Relaxed structures: TaNbInC

In TaNbInC, every Nb atom was replaced by Mo or Hf. Each began in the structure of TaNbInC, and the atoms and the lattice relaxed within its symmetry.

TaNbInC (P-3m1), relaxed in LDA (VASP):
{"group": "P-3m1", "cell": {"a": 3.141, "c": 14.225}, "sites": [["C", "1a", 0, 0, 0], ["C", "1b", 0, 0, 0.5], ["In", "2d", "1/3", "2/3", 0.7504], ["Nb", "2d", "1/3", "2/3", 0.416], ["Ta", "2d", "1/3", "2/3", 0.0829]]}

TaNbInC (P-3m1), relaxed in MS-PBEl (VASP):
{"group": "P-3m1", "cell": {"a": 3.161, "c": 14.412}, "sites": [["C", "1a", 0, 0, 0], ["C", "1b", 0, 0, 0.5], ["In", "2d", "1/3", "2/3", 0.7503], ["Nb", "2d", "1/3", "2/3", 0.4173], ["Ta", "2d", "1/3", "2/3", 0.0822]]}

TaNbInC (P-3m1), relaxed in SCAN (VASP):
{"group": "P-3m1", "cell": {"a": 3.159, "c": 14.392}, "sites": [["C", "1a", 0, 0, 0], ["C", "1b", 0, 0, 0.5], ["In", "2d", "1/3", "2/3", 0.7516], ["Nb", "2d", "1/3", "2/3", 0.4154], ["Ta", "2d", "1/3", "2/3", 0.0822]]}

TaNbInC (P-3m1), relaxed in rev-vdW-DF2 (CP2K):
{"group": "P-3m1", "cell": {"a": 3.169, "c": 14.431}, "sites": [["C", "1a", 0, 0, 0], ["C", "1b", 0, 0, 0.5], ["In", "2d", "1/3", "2/3", 0.7499], ["Nb", "2d", "1/3", "2/3", 0.4171], ["Ta", "2d", "1/3", "2/3", 0.0822]]}

TaMoInC (P-3m1), relaxed in PBEsol (our DFT code):
{"group": "P-3m1", "cell": {"a": 3.124, "c": 14.029}, "sites": [["C", "1a", 0, 0, 0], ["C", "1b", 0, 0, 0.5], ["In", "2d", "1/3", "2/3", 0.7429], ["Mo", "2d", "1/3", "2/3", 0.4215], ["Ta", "2d", "1/3", "2/3", 0.0852]]}

TaMoInC (P-3m1), relaxed in LDA (VASP):
{"group": "P-3m1", "cell": {"a": 3.111, "c": 13.914}, "sites": [["C", "1a", 0, 0, 0], ["C", "1b", 0, 0, 0.5], ["In", "2d", "1/3", "2/3", 0.7429], ["Mo", "2d", "1/3", "2/3", 0.4212], ["Ta", "2d", "1/3", "2/3", 0.0856]]}

TaMoInC (P-3m1), relaxed in SCAN (VASP):
{"group": "P-3m1", "cell": {"a": 3.133, "c": 14.035}, "sites": [["C", "1a", 0, 0, 0], ["C", "1b", 0, 0, 0.5], ["In", "2d", "1/3", "2/3", 0.7426], ["Mo", "2d", "1/3", "2/3", 0.4213], ["Ta", "2d", "1/3", "2/3", 0.0852]]}

TaMoInC (P-3m1), relaxed in HSE06 (our DFT code):
{"group": "P-3m1", "cell": {"a": 3.126, "c": 14.121}, "sites": [["C", "1a", 0, 0, 0], ["C", "1b", 0, 0, 0.5], ["In", "2d", "1/3", "2/3", 0.7421], ["Mo", "2d", "1/3", "2/3", 0.4225], ["Ta", "2d", "1/3", "2/3", 0.0853]]}

TaHfInC (P-3m1), relaxed in PBEsol (our DFT code):
{"group": "P-3m1", "cell": {"a": 3.212, "c": 14.487}, "sites": [["C", "1a", 0, 0, 0], ["C", "1b", 0, 0, 0.5], ["Hf", "2d", "1/3", "2/3", 0.4145], ["In", "2d", "1/3", "2/3", 0.7559], ["Ta", "2d", "1/3", "2/3", 0.0802]]}

TaHfInC (P-3m1), relaxed in LDA (VASP):
{"group": "P-3m1", "cell": {"a": 3.194, "c": 14.365}, "sites": [["C", "1a", 0, 0, 0], ["C", "1b", 0, 0, 0.5], ["Hf", "2d", "1/3", "2/3", 0.4144], ["In", "2d", "1/3", "2/3", 0.7555], ["Ta", "2d", "1/3", "2/3", 0.0807]]}

TaHfInC (P-3m1), relaxed in MS-PBEl (VASP):
{"group": "P-3m1", "cell": {"a": 3.224, "c": 14.569}, "sites": [["C", "1a", 0, 0, 0], ["C", "1b", 0, 0, 0.5], ["Hf", "2d", "1/3", "2/3", 0.4148], ["In", "2d", "1/3", "2/3", 0.7562], ["Ta", "2d", "1/3", "2/3", 0.0798]]}

TaHfInC (P-3m1), relaxed in SCAN (VASP):
{"group": "P-3m1", "cell": {"a": 3.213, "c": 14.478}, "sites": [["C", "1a", 0, 0, 0], ["C", "1b", 0, 0, 0.5], ["Hf", "2d", "1/3", "2/3", 0.4147], ["In", "2d", "1/3", "2/3", 0.7559], ["Ta", "2d", "1/3", "2/3", 0.0802]]}

TaHfInC (P-3m1), relaxed in HSE06 (our DFT code):
{"group": "P-3m1", "cell": {"a": 3.231, "c": 14.593}, "sites": [["C", "1a", 0, 0, 0], ["C", "1b", 0, 0, 0.5], ["Hf", "2d", "1/3", "2/3", 0.4149], ["In", "2d", "1/3", "2/3", 0.7568], ["Ta", "2d", "1/3", "2/3", 0.0792]]}

TaHfInC (P-3m1), relaxed in rev-vdW-DF2 (CP2K):
{"group": "P-3m1", "cell": {"a": 3.229, "c": 14.58}, "sites": [["C", "1a", 0, 0, 0], ["C", "1b", 0, 0, 0.5], ["Hf", "2d", "1/3", "2/3", 0.4152], ["In", "2d", "1/3", "2/3", 0.7557], ["Ta", "2d", "1/3", "2/3", 0.0799]]}

TaHfInC (P-3m1), held on the lattice of TaNbInC, relaxed in r2SCAN (our DFT code):
{"group": "P-3m1", "cell": {"a": 3.166, "c": 14.448}, "sites": [["C", "1a", 0, 0, 0], ["C", "1b", 0, 0, 0.5], ["Hf", "2d", "1/3", "2/3", 0.4137], ["In", "2d", "1/3", "2/3", 0.7554], ["Ta", "2d", "1/3", "2/3", 0.0817]]}

TaHfInC (P-3m1), held on the lattice of TaNbInC, relaxed in PBEsol (our DFT code):
{"group": "P-3m1", "cell": {"a": 3.149, "c": 14.335}, "sites": [["C", "1a", 0, 0, 0], ["C", "1b", 0, 0, 0.5], ["Hf", "2d", "1/3", "2/3", 0.4134], ["In", "2d", "1/3", "2/3", 0.7552], ["Ta", "2d", "1/3", "2/3", 0.0818]]}

TaHfInC (P-3m1), held on the lattice of TaNbInC, relaxed in LDA (VASP):
{"group": "P-3m1", "cell": {"a": 3.141, "c": 14.225}, "sites": [["C", "1a", 0, 0, 0], ["C", "1b", 0, 0, 0.5], ["Hf", "2d", "1/3", "2/3", 0.4135], ["In", "2d", "1/3", "2/3", 0.7549], ["Ta", "2d", "1/3", "2/3", 0.0821]]}

TaHfInC (P-3m1), held on the lattice of TaNbInC, relaxed in SCAN (VASP):
{"group": "P-3m1", "cell": {"a": 3.159, "c": 14.389}, "sites": [["C", "1a", 0, 0, 0], ["C", "1b", 0, 0, 0.5], ["Hf", "2d", "1/3", "2/3", 0.414], ["In", "2d", "1/3", "2/3", 0.755], ["Ta", "2d", "1/3", "2/3", 0.0816]]}

TaHfInC (P-3m1), held on the lattice of TaNbInC, relaxed in HSE06 (our DFT code):
{"group": "P-3m1", "cell": {"a": 3.159, "c": 14.38}, "sites": [["C", "1a", 0, 0, 0], ["C", "1b", 0, 0, 0.5], ["Hf", "2d", "1/3", "2/3", 0.4136], ["In", "2d", "1/3", "2/3", 0.7558], ["Ta", "2d", "1/3", "2/3", 0.0814]]}
